Relaxed structures: Ga5As2Sb3

Films of Ga5As2Sb3 with (11-20) faces were cut to different thicknesses. Each has the bulk's composition, and bare surfaces. Indices refer to the conventional cell of the ordered crystal (R3m). On the cubic axes of the simpler crystal in which As and Sb aren't told apart, (11-20) is of the type {110}. The in-plane lattice was held at the bulk's, and all atoms relaxed.

Ga5As2Sb3 (R3m), relaxed in PBEsol (GPAW):
{"group": "R3m", "cell": {"a": 4.211, "c": 51.463}, "sites": [["As", "3a", 0, 0, 0.4523], ["As", "3a", 0, 0, 0.848], ["Ga", "3a", 0, 0, 0.0016], ["Ga", "3a", 0, 0, 0.1955], ["Ga", "3a", 0, 0, 0.4045], ["Ga", "3a", 0, 0, 0.5986], ["Ga", "3a", 0, 0, 0.7999], ["Sb", "3a", 0, 0, 0.0528], ["Sb", "3a", 0, 0, 0.2471], ["Sb", "3a", 0, 0, 0.6499]]}

The (11-20) surface of Ga5As2Sb3 (R3m), 4.2 Å film, relaxed in PBEsol (GPAW):
20
Lattice="17.3251 0.0033 0 -1.0232 7.2188 0 0 0 15.1085" pbc="T T F"
Sb 4.284 1.76 6.124
Sb 14.37 2.948 6.116
Sb 0.151 5.954 6.111
As 11.333 0.118 6.395
As 7.343 4.612 6.405
Ga 16.631 3.723 7.244
Ga 2.414 6.733 7.226
Ga 13.496 0.773 7.325
Ga 6.561 2.447 7.262
Ga 9.511 5.221 7.343
Ga 10.023 1.612 7.769
Ga 12.984 4.382 7.785
Ga 6.05 6.057 7.847
Ga 17.143 0.113 7.861
Ga 2.926 3.123 7.878
As 7.853 1.002 8.705
As 10.822 3.728 8.718
Sb 0.663 2.344 8.993
Sb 3.77 5.369 8.981
Sb 13.86 6.557 8.993

The (11-20) surface of Ga5As2Sb3 (R3m), 6.3 Å film, relaxed in PBEsol (GPAW):
30
Lattice="17.3251 0.0033 0 -1.0232 7.2188 0 0 0 17.2146" pbc="T T F"
Sb 4.19 1.893 6.156
Sb 14.097 3.271 6.171
Sb -0.032 6.179 6.155
As 11.071 0.34 6.393
As 7.221 4.71 6.387
Ga 2.464 6.676 6.843
Ga 13.406 0.843 6.9
Ga 16.604 3.741 6.855
Ga 6.645 2.389 6.983
Ga 9.518 5.237 7.023
As 7.852 0.945 8.608
Ga 10.333 1.278 8.607
Sb 0.684 2.334 8.607
Ga 3.361 2.63 8.608
As 10.773 3.788 8.607
Ga 13.264 4.051 8.606
Sb 3.827 5.266 8.608
Ga 6.479 5.631 8.608
Sb 13.822 6.655 8.606
Ga -0.833 6.924 8.606
Ga 6.645 2.389 10.233
Ga 9.519 5.237 10.192
Ga 13.407 0.843 10.312
Ga 16.604 3.742 10.358
Ga 2.463 6.676 10.372
As 11.072 0.34 10.82
As 7.222 4.71 10.829
Sb 14.097 3.271 11.042
Sb 4.189 1.894 11.06
Sb -0.033 6.18 11.059

The (11-20) surface of Ga5As2Sb3 (R3m), 8.4 Å film, relaxed in PBEsol (GPAW):
40
Lattice="17.3251 0.0033 0 -1.0232 7.2188 0 0 0 19.3207" pbc="T T F"
Sb 4.235 1.888 6.073
Sb 14.076 3.249 6.067
Sb -0.032 6.186 6.056
As 11.075 0.313 6.438
As 7.218 4.709 6.458
Ga 16.523 3.817 6.901
Ga 2.404 6.753 6.913
Ga 13.382 0.894 7.004
Ga 6.601 2.419 7.128
Ga 9.479 5.257 7.197
Ga 3.229 2.764 8.38
Ga 13.209 4.137 8.427
Ga -0.914 7.047 8.42
Ga 10.292 1.333 8.563
Sb 0.602 2.421 8.634
Ga 6.362 5.721 8.559
As 7.826 0.992 8.707
As 10.756 3.815 8.703
Sb 3.73 5.349 8.686
Sb 13.783 6.703 8.679
As 11.267 0.205 10.617
Sb 4.242 1.739 10.634
Sb 14.295 3.094 10.641
As 7.315 4.601 10.614
Sb 0.09 6.03 10.685
Ga 6.874 2.112 10.761
Ga 9.78 4.943 10.757
Ga 13.72 0.527 10.893
Ga -0.403 3.437 10.9
Ga 2.718 6.373 10.94
Ga 9.991 1.648 12.124
Ga 6.09 6.029 12.193
Ga 12.87 4.504 12.316
Ga 17.034 0.208 12.419
Ga 2.915 3.144 12.407
As 7.73 1.099 12.863
As 10.564 3.922 12.882
Sb 3.723 5.498 13.248
Sb 0.479 2.577 13.264
Sb 13.564 6.859 13.253
